Computed properties of ScNiTiSi2 (C2/m)

This crystal was derived from ScCoTiSi2 (C2/m) by replacing Co by Ni.

We optimised the atoms and lattice with plane-wave r2SCAN in VASP, keeping the symmetry. For comparison we relaxed it with PBEsol (Quantum ESPRESSO) and the machine-learned potential PET-OMat-S.

Computing times, on virtual CPUs of a shared Intel Xeon server
Method | k-points | One run
r2SCAN (VASP) | 9×9×4 | not given
r2SCAN (GPAW) | 9×9×4 | 32 min on 8 CPUs
PBEsol (Quantum ESPRESSO) | 9×9×4 | not given
MS-B86bl (VASP) | 9×9×4 | not given
PET-OMat-S | n/a | under 1 s on 1 CPU
One run is the wall time to compute the 10-atom cell from scratch, at fixed geometry with those k-points, plus any analysis of its bands, orbitals and charges, which differs between methods.

The properties listed below are for a state with no moment on Ni. The density of states is a broadened average over interpolated bands, and can be 20% or more from the value at the Fermi level itself.

The crystal is monoclinic (C2/m). Its primitive cell in POSCAR format:
ScNiTiSi2
1.0
2.2926 -1.9596 4.0941
2.2926 1.9596 4.0941
-9.2309 0 0.1193
Si Sc Ti Ni
4 2 2 2
Direct
0.3499 0.3499 0.9295
0.6501 0.6501 0.0705
0.4729 0.4729 0.6137
0.5271 0.5271 0.3863
0.0042 0.0042 0.179
0.9958 0.9958 0.821
0.1784 0.1784 0.5966
0.8216 0.8216 0.4034
0.2814 0.2814 0.1485
0.7186 0.7186 0.8515

Method | Formation energy (eV/atom) | Volume per atom (Å³) | Bulk modulus (GPa) | Density of states at E_F (states/eV per atom)
r2SCAN | −0.847 | 14.92 | n/a | 0.50
PBEsol | −0.884 | 14.62 | n/a | 0.52
PET-OMat-S | −0.809 | 15.07 | 135 | n/a

It has no band gap in r2SCAN, and the states at the Fermi level are mainly Ti d and Ni d.

At 0 K, PET-OMat-S finds no imaginary vibration in a supercell of 40 atoms.